Relaxed structures: AlP

A uniaxial stress strained AlP along [110]. Positive strain is tensile. The atoms and the rest of the lattice relaxed, so that the only stress is the imposed one.

AlP (F-43m), +1.2% uniaxial strain along [110], relaxed in PBE (Quantum ESPRESSO):
{"group": "Imm2", "cell": {"a": 3.893, "b": 3.94, "c": 5.475}, "sites": [["Al", "2a", 0, 0, 0.9991], ["P", "2b", 0, 0.5, 0.7509]]}

AlP (F-43m), +2.4% uniaxial strain along [110], relaxed in PBE (Quantum ESPRESSO):
{"group": "Imm2", "cell": {"a": 3.892, "b": 3.987, "c": 5.442}, "sites": [["Al", "2a", 0, 0, 0.9983], ["P", "2b", 0, 0.5, 0.7517]]}

AlP (F-43m), +3.6% uniaxial strain along [110], relaxed in PBE (Quantum ESPRESSO):
{"group": "Imm2", "cell": {"a": 3.892, "b": 4.034, "c": 5.408}, "sites": [["Al", "2a", 0, 0, 0.0026], ["P", "2b", 0, 0.5, 0.2474]]}

AlP (F-43m), +3.6% uniaxial strain along [110], other dimensions held, relaxed in PBE (Quantum ESPRESSO):
{"group": "Imm2", "cell": {"a": 3.894, "b": 4.034, "c": 5.506}, "sites": [["Al", "2a", 0, 0, 0.0023], ["P", "2b", 0, 0.5, 0.2477]]}
